Crystal record: Ti3MoC4 (C2/m)

The starting structure is that of HfTaC2 (R-3m), with Hf replaced by Ti and Ta replaced by equal parts of Ti and Mo in one ordered arrangement.

How was it computed?
Structure relaxed by r2SCAN in our DFT code. Relaxed separately: PBEsol (our DFT code) and the machine-learned potential PET-OMat-S.

Computing times, on virtual CPUs of a shared AMD EPYC server
Method | k-points | One run
r2SCAN (our DFT code) | 14×14×8 | 1.8 min on 2 CPUs
r2SCAN (GPAW) | 14×14×8 | not given
PBEsol (our DFT code) | 14×14×8 | 66 s on 1 CPU
r2SCAN+D3(BJ) (our DFT code) | 14×14×8 | 82 s on 1 CPU
HSE06 (our DFT code) | 13×13×8 | 3.3 min on 12 CPUs
PET-OMat-S | n/a | under 1 s on 1 CPU
One run is the wall time to compute the 8-atom cell from scratch, at fixed geometry with those k-points, plus any analysis of its bands, orbitals and charges, which differs between methods.

The formation energy's elemental references include diamond-cubic C. The density of states is a broadened average over interpolated bands, and can be 20% or more from the value at the Fermi level itself.

Where are the atoms?
data_Ti3MoC4
_symmetry_space_group_name_H-M 'C2/m'
_symmetry_Int_Tables_number 12
_cell_length_a 10.163
_cell_length_b 3.058
_cell_length_c 5.294
_cell_angle_alpha 90
_cell_angle_beta 100.18
_cell_angle_gamma 90
loop_
_atom_site_label
_atom_site_fract_x
_atom_site_fract_y
_atom_site_fract_z
C1 0.8743 0 0.1256
C2 0.6245 0 0.3754
Ti1 0.2525 0 0.2513
Ti2 0 0 0.5
Mo1 0 0.5 0

What does the calculation predict?
Formation energy (eV/atom): r2SCAN gives −0.836, PBEsol gives −0.758, PET-OMat-S gives −0.712
Volume per atom (Å³): r2SCAN gives 10.12, PBEsol gives 9.90, PET-OMat-S gives 10.17
Bulk modulus (GPa): PBEsol gives 294, PET-OMat-S gives 273
Density of states at E_F (states/eV per atom): r2SCAN gives 0.31, PBEsol gives 0.32
Shear modulus (GPa): PBEsol gives 212, PET-OMat-S gives 183
Debye temperature from elasticity (K): PBEsol gives 909, PET-OMat-S gives 850
Highest phonon at Γ (cm⁻¹): PBEsol gives 732, PET-OMat-S gives 708

It has no band gap in r2SCAN, and the states at the Fermi level are mainly Ti d and Mo d. It has none in HSE06 either.

What is known of its stability?
At 0 K, PBEsol finds no imaginary vibration at the zone centre.